Relaxed structures: Si6Ge5Sn

One point defect at a time was put into Si6Ge5Sn: Si vacancy (site 2 of 6); Si vacancy (site 4 of 6); Ge vacancy (site 1 of 5). The perfect cell has 36 atoms. Its lattice was held, and the atoms relaxed.

Si6Ge5Sn (P3m1), relaxed in r2SCAN (VASP):
{"group": "P3m1", "cell": {"a": 3.973, "c": 19.514}, "sites": [["Ge", "1b", "1/3", "2/3", 0.2124], ["Ge", "1b", "1/3", "2/3", 0.6958], ["Ge", "1c", "2/3", "1/3", 0.0496], ["Ge", "1c", "2/3", "1/3", 0.5343], ["Ge", "1c", "2/3", "1/3", 0.9233], ["Si", "1a", 0, 0, 0.2527], ["Si", "1a", 0, 0, 0.3731], ["Si", "1a", 0, 0, 0.8833], ["Si", "1b", "1/3", "2/3", 0.0894], ["Si", "1b", "1/3", "2/3", 0.5743], ["Si", "1c", "2/3", "1/3", 0.4109], ["Sn", "1a", 0, 0, 0.7508]]}

A neutral Si vacancy (site 2 of 6) in Si6Ge5Sn (P3m1), 36-atom cell, spin-polarized, relaxed in r2SCAN (VASP):
{"group": "P31m", "cell": {"a": 6.881, "c": 19.514}, "sites": [["Ge", "1a", 0, 0, 0.4099], ["Ge", "1a", 0, 0, 0.7845], ["Ge", "2b", "1/3", "2/3", 0.2965], ["Ge", "2b", "1/3", "2/3", 0.784], ["Ge", "3c", 0, 0.6655, 0.9486], ["Ge", "3c", 0, 0.6659, 0.4588], ["Ge", "3c", 0, 0.6664, 0.0763], ["Si", "1a", 0, 0, 0.9089], ["Si", "2b", "1/3", "2/3", 0.4198], ["Si", "2b", "1/3", "2/3", 0.9081], ["Si", "3c", 0, 0.331, 0.1168], ["Si", "3c", 0, "1/3", 0.6216], ["Si", "3c", 0, 0.3334, 0.7432], ["Si", "3c", 0, 0.6683, 0.5835], ["Sn", "3c", 0, 0.2704, 0.2523]]}

A neutral Si vacancy (site 2 of 6) in Si6Ge5Sn (P3m1), 36-atom cell, spin-polarized, relaxed in PBE (GPAW):
{"group": "P31m", "cell": {"a": 6.962, "c": 19.717}, "sites": [["Ge", "1a", 0, 0, 0.4071], ["Ge", "1a", 0, 0, 0.784], ["Ge", "2b", "1/3", "2/3", 0.2969], ["Ge", "2b", "1/3", "2/3", 0.7834], ["Ge", "3c", 0, 0.6655, 0.9485], ["Ge", "3c", 0, 0.6667, 0.0769], ["Ge", "3c", 0, 0.6671, 0.4587], ["Si", "1a", 0, 0, 0.9086], ["Si", "2b", "1/3", "2/3", 0.4204], ["Si", "2b", "1/3", "2/3", 0.9078], ["Si", "3c", 0, 0.331, 0.1176], ["Si", "3c", 0, 0.3334, 0.7426], ["Si", "3c", 0, 0.3334, 0.6214], ["Si", "3c", 0, 0.6685, 0.5837], ["Sn", "3c", 0, 0.27, 0.2528]]}

A neutral Si vacancy (site 4 of 6) in Si6Ge5Sn (P3m1), 36-atom cell, spin-polarized, relaxed in r2SCAN (VASP):
{"group": "P31m", "cell": {"a": 6.881, "c": 19.514}, "sites": [["Ge", "1a", 0, 0, 0.0734], ["Ge", "1a", 0, 0, 0.5698], ["Ge", "1a", 0, 0, 0.9457], ["Ge", "2b", "1/3", "2/3", 0.0731], ["Ge", "2b", "1/3", "2/3", 0.4619], ["Ge", "2b", "1/3", "2/3", 0.9458], ["Ge", "3c", 0, 0.332, 0.3082], ["Ge", "3c", 0, 0.3343, 0.7813], ["Si", "2b", "1/3", "2/3", 0.5851], ["Si", "3c", 0, 0.3086, 0.43], ["Si", "3c", 0, 0.3337, 0.9054], ["Si", "3c", 0, 0.666, 0.1139], ["Si", "3c", 0, 0.6669, 0.6193], ["Si", "3c", 0, 0.6698, 0.7405], ["Sn", "3c", 0, 0.6688, 0.2478]]}

A neutral Ge vacancy (site 1 of 5) in Si6Ge5Sn (P3m1), 36-atom cell, spin-polarized, relaxed in r2SCAN (VASP):
{"group": "P31m", "cell": {"a": 6.881, "c": 19.514}, "sites": [["Ge", "1a", 0, 0, 0.4655], ["Ge", "1a", 0, 0, 0.9629], ["Ge", "2b", "1/3", "2/3", 0.0777], ["Ge", "2b", "1/3", "2/3", 0.4659], ["Ge", "2b", "1/3", "2/3", 0.9515], ["Ge", "3c", 0, 0.3309, 0.7907], ["Ge", "3c", 0, 0.3311, 0.3023], ["Si", "1a", 0, 0, 0.5903], ["Si", "2b", "1/3", "2/3", 0.5903], ["Si", "3c", 0, 0.3281, 0.915], ["Si", "3c", 0, 0.3343, 0.4248], ["Si", "3c", 0, 0.6663, 0.6286], ["Si", "3c", 0, 0.6664, 0.75], ["Si", "3c", 0, 0.699, 0.1084], ["Sn", "3c", 0, 0.6673, 0.2416]]}

A neutral Ge vacancy (site 1 of 5) in Si6Ge5Sn (P3m1), 36-atom cell, spin-polarized, relaxed in PBE (GPAW):
{"group": "P31m", "cell": {"a": 6.962, "c": 19.717}, "sites": [["Ge", "1a", 0, 0, 0.4658], ["Ge", "1a", 0, 0, 0.9661], ["Ge", "2b", "1/3", "2/3", 0.0783], ["Ge", "2b", "1/3", "2/3", 0.4661], ["Ge", "2b", "1/3", "2/3", 0.9515], ["Ge", "3c", 0, 0.3295, 0.3018], ["Ge", "3c", 0, 0.3304, 0.7908], ["Si", "1a", 0, 0, 0.5908], ["Si", "2b", "1/3", "2/3", 0.5908], ["Si", "3c", 0, 0.327, 0.9154], ["Si", "3c", 0, 0.3343, 0.4248], ["Si", "3c", 0, 0.6661, 0.7499], ["Si", "3c", 0, 0.6662, 0.6287], ["Si", "3c", 0, 0.7047, 0.1073], ["Sn", "3c", 0, 0.6662, 0.2404]]}
